Crystal record: KCdFBr2 (P21/m)

This crystal was modelled from KCdFCl2 (P21/m) by replacing Cl by Br.

Method
HSE06: hybrid DFT (VASP), gave the structure
r2SCAN: meta-GGA DFT (VASP), relaxed for itself
SevenNet-0+D3(BJ): machine-learned potential, relaxed for itself

Computing times, on virtual CPUs of a shared Intel Xeon server
Method | k-points | One run
HSE06 (VASP) | 2×4×2 | 8.4 min on 16 CPUs
r2SCAN (VASP) | 4×7×3 | 5.8 min on 8 CPUs
HSEsol (VASP) | 2×4×2 | 5.1 min on 16 CPUs
HSE06+BSE (VASP) | 4×7×3 | 68 min on 16 CPUs
SevenNet-0+D3(BJ) | n/a | under 1 s on 1 CPU
One run is the wall time to compute the 10-atom cell from scratch, at fixed geometry with those k-points, plus any analysis of its bands, orbitals and charges, which differs between methods. Semilocal runs correct the energies, forces and stresses of HSE06 (VASP) for a coarse k-mesh, and a single run's time leaves them out. The time of a method with +BSE in its name includes its semilocal bands and screening, but not the run whose gap it borrows.

The formation energy's elemental references include the Br2 molecule. The HSE06 k-mesh is coarse, which can put its gap about 0.05 eV off.

Structure
The crystal is monoclinic (P21/m). Its primitive cell in extended XYZ format, in Å:
10
Lattice="7.5542 0 -0.6379 0 4.1364 0 -3.436 0 9.7451" pbc="T T T"
F -1.568 3.102 6.248
F 5.686 1.034 2.859
Br 2.842 3.102 2.856
Br 1.276 1.034 6.251
Br 5.403 3.102 -0.044
Br -1.285 1.034 9.152
K -0.393 3.102 3.849
K 4.511 1.034 5.258
Cd 0.056 3.102 7.704
Cd 4.062 1.034 1.403

Properties
Property | Method and value
Band gap (eV) | HSE06 gives 4.47, r2SCAN gives 3.88
Formation energy (eV/atom) | HSE06 gives −1.799, r2SCAN gives −1.928, SevenNet-0+D3(BJ) gives −1.795
Volume per atom (Å³) | HSE06 gives 29.54, r2SCAN gives 28.64, SevenNet-0+D3(BJ) gives 28.05
Bulk modulus (GPa) | SevenNet-0+D3(BJ) gives 15
Harmonic-mean electron mass (m_e) | r2SCAN gives 0.430

In HSE06 the gap is indirect; the valence edge is mainly Br p; the conduction edge is mainly Cd s and Br s. TASK in the program GPAW has no result, as it didn't converge within the allowed steps. Excitons were added by the Bethe-Salpeter equation (HSE06+BSE, in VASP), on PBEsol bands moved rigidly to the gap of HSE06. In tests, such excitons' binding energies lay up to 35% above those of published calculations. The ions are held still. In a polar crystal their screening weakens the real binding, at times severalfold if it is well under 1 eV. The equation's k-mesh and limited bands can put its refractive index 5% off, or 10% near the absorption edge. HSE06's gap is often 1 to 3 eV too narrow in a wide-gap crystal, and about 1 eV in a thin film, which puts the excitons too low by as much, and an index up to 15% too high. In HSE06+BSE, the lowest direct exciton's binding energy is 0.88 eV and the mean refractive index at 589 nm is 1.89. The binding energy counts from the smallest direct gap, and that exciton is dark or weak.

Stability
At 0 K, SevenNet-0+D3(BJ) finds no imaginary vibration in a supercell of 80 atoms.